Relaxed structures: Sm2CN2O2

Films of Sm2CN2O2 were cut with (11-20) or (10-11) faces. Each has the bulk's composition, and bare surfaces. The in-plane lattice was held at the bulk's, and all atoms relaxed.

The (11-20) surface of Sm2CN2O2 (P-3m1), 9.5 Å film, spin-polarized, relaxed in PBEsol:
35
Lattice="8.1373 0 0 0 6.5705 0 0 0 20.5868" pbc="T T F"
O 3.257 1.074 6.545
O 4.88 5.496 6.545
Sm 5.45 1.059 6.637
N 6.938 2.994 6.598
C 0 3.285 6.588
N 1.2 3.576 6.598
Sm 2.687 5.512 6.637
C 0 0 8.373
N 1.233 0.006 8.376
Sm 2.546 2.218 8.35
O 4.859 2.17 8.42
O 3.278 4.4 8.42
Sm 5.591 4.352 8.35
N 6.904 6.564 8.376
O 3.198 1.106 10.293
Sm 5.506 1.076 10.293
N 6.904 3.249 10.293
C 0 3.285 10.293
N 1.233 3.321 10.293
Sm 2.631 5.494 10.293
O 4.939 5.465 10.293
C 0 0 12.213
N 1.233 0.006 12.211
Sm 2.546 2.218 12.237
O 4.859 2.17 12.167
O 3.278 4.4 12.167
Sm 5.591 4.352 12.237
N 6.904 6.564 12.211
Sm 5.45 1.059 13.95
Sm 2.687 5.512 13.95
O 3.257 1.074 14.042
N 6.938 2.994 13.988
C 0 3.285 13.998
N 1.2 3.576 13.988
O 4.88 5.496 14.042
